Crystal record: CdPbAs2 (I-42d)

CdPbAs2 was modelled from CdGeAs2 (I-42d) by replacing Ge by Pb.

Structure relaxed by r2SCAN in our DFT code. Relaxed separately: PBEsol (our DFT code), r2SCAN+rVV10+SOC (our DFT code) and the machine-learned potential PET-MAD-S 1.6.

Computing times, on virtual CPUs of a shared Intel Xeon (Granite Rapids) server
Method | k-points | One run
r2SCAN (our DFT code) | 6×6×6 | 2.7 min on 2 CPUs
r2SCAN (VASP) | 6×6×6 | not given
PBEsol (our DFT code) | 6×6×6 | 2.9 min on 1 CPU
r2SCAN+rVV10+SOC (our DFT code) | 6×6×6 | 2.3 min on 12 CPUs
HSE06 (our DFT code) | 4×4×4 | 3.1 min on 6 CPUs
PET-MAD-S 1.6 | n/a | under 1 s on 1 CPU
One run is the wall time to compute the 8-atom cell from scratch, at fixed geometry with those k-points, plus any analysis of its bands, orbitals and charges, which differs between methods.

The crystal is tetragonal (I-42d). Its primitive cell in extended XYZ format, in Å:
8
Lattice="3.1095 3.1095 6.204 -3.1095 -3.1095 6.204 3.1095 -3.1095 -6.204" pbc="T T T"
Pb 0 0 0
Pb 0 -3.109 3.102
As 1.61 -1.555 1.551
As 1.555 1.499 4.653
As 1.499 -1.555 7.755
As 1.555 -4.609 -1.551
Cd 3.109 0 3.102
Cd 0 0 6.204

Cd has 4 As at 2.66 Å.

At 0 K, PBEsol finds no imaginary vibration at the zone centre.

Formation energy (eV/atom): r2SCAN gives −0.072, PBEsol gives 0.072, r2SCAN+rVV10+SOC gives −0.011, PET-MAD-S 1.6 gives −0.055
Volume per atom (Å³): r2SCAN gives 29.99, PBEsol gives 29.45, r2SCAN+rVV10+SOC gives 29.39, PET-MAD-S 1.6 gives 29.88
Bulk modulus (GPa): r2SCAN gives 49, PBEsol gives 49, PET-MAD-S 1.6 gives 50
Shear modulus (GPa): r2SCAN gives 21, PBEsol gives 19, PET-MAD-S 1.6 gives 20
Debye temperature from elasticity (K): r2SCAN gives 192, PBEsol gives 183, PET-MAD-S 1.6 gives 186
Highest TO phonon at Γ (cm⁻¹): PBEsol gives 199, PET-MAD-S 1.6 gives 200

It has no band gap in r2SCAN.